Relaxed structures: BaAgBi

In BaAgBi at 1 GPa, every Ag atom was replaced by Cu, Au or Hg. Each began in the structure of BaAgBi, and the atoms and the lattice relaxed at 1 GPa within its symmetry.

BaAgBi (P63/mmc), at 1 GPa, relaxed in WC (SIESTA):
{"group": "P6_3/mmc", "cell": {"a": 4.915, "c": 8.865}, "sites": [["Ag", "2c", "1/3", "2/3", 0.25], ["Ba", "2a", 0, 0, 0], ["Bi", "2d", "1/3", "2/3", 0.75]]}

BaCuBi (P63/mmc), at 1 GPa, relaxed in r2SCAN (VASP):
{"group": "P6_3/mmc", "cell": {"a": 4.693, "c": 9.497}, "sites": [["Ba", "2a", 0, 0, 0], ["Bi", "2d", "1/3", "2/3", 0.75], ["Cu", "2c", "1/3", "2/3", 0.25]]}

BaCuBi (P63/mmc), at 1 GPa, relaxed in PBEsol (GPAW):
{"group": "P6_3/mmc", "cell": {"a": 4.646, "c": 9.37}, "sites": [["Ba", "2a", 0, 0, 0], ["Bi", "2d", "1/3", "2/3", 0.75], ["Cu", "2c", "1/3", "2/3", 0.25]]}

BaCuBi (P63/mmc), at 1 GPa, relaxed in WC (SIESTA):
{"group": "P6_3/mmc", "cell": {"a": 4.667, "c": 9.167}, "sites": [["Ba", "2a", 0, 0, 0], ["Bi", "2d", "1/3", "2/3", 0.75], ["Cu", "2c", "1/3", "2/3", 0.25]]}

BaAuBi (P63/mmc), at 1 GPa, relaxed in r2SCAN (VASP):
{"group": "P6_3/mmc", "cell": {"a": 4.905, "c": 9.285}, "sites": [["Au", "2c", "1/3", "2/3", 0.25], ["Ba", "2a", 0, 0, 0], ["Bi", "2d", "1/3", "2/3", 0.75]]}

BaAuBi (P63/mmc), at 1 GPa, relaxed in PBEsol (GPAW):
{"group": "P6_3/mmc", "cell": {"a": 4.866, "c": 9.123}, "sites": [["Au", "2c", "1/3", "2/3", 0.25], ["Ba", "2a", 0, 0, 0], ["Bi", "2d", "1/3", "2/3", 0.75]]}

BaAuBi (P63/mmc), at 1 GPa, relaxed in WC (SIESTA):
{"group": "P6_3/mmc", "cell": {"a": 4.89, "c": 8.877}, "sites": [["Au", "2c", "1/3", "2/3", 0.25], ["Ba", "2a", 0, 0, 0], ["Bi", "2d", "1/3", "2/3", 0.75]]}

BaHgBi (P63/mmc), at 1 GPa, relaxed in r2SCAN (VASP):
{"group": "P6_3/mmc", "cell": {"a": 5.312, "c": 8.494}, "sites": [["Ba", "2a", 0, 0, 0], ["Bi", "2d", "1/3", "2/3", 0.75], ["Hg", "2c", "1/3", "2/3", 0.25]]}

BaHgBi (P63/mmc), at 1 GPa, relaxed in PBEsol (GPAW):
{"group": "P6_3/mmc", "cell": {"a": 5.271, "c": 8.182}, "sites": [["Ba", "2a", 0, 0, 0], ["Bi", "2d", "1/3", "2/3", 0.75], ["Hg", "2c", "1/3", "2/3", 0.25]]}

BaHgBi (P63/mmc), at 1 GPa, relaxed in WC (SIESTA) (doubtful: it relaxed to a cell whose proportions differ from the given one's by over 8%):
{"group": "P6_3/mmc", "cell": {"a": 5.277, "c": 7.642}, "sites": [["Ba", "2a", 0, 0, 0], ["Bi", "2d", "1/3", "2/3", 0.75], ["Hg", "2c", "1/3", "2/3", 0.25]]}
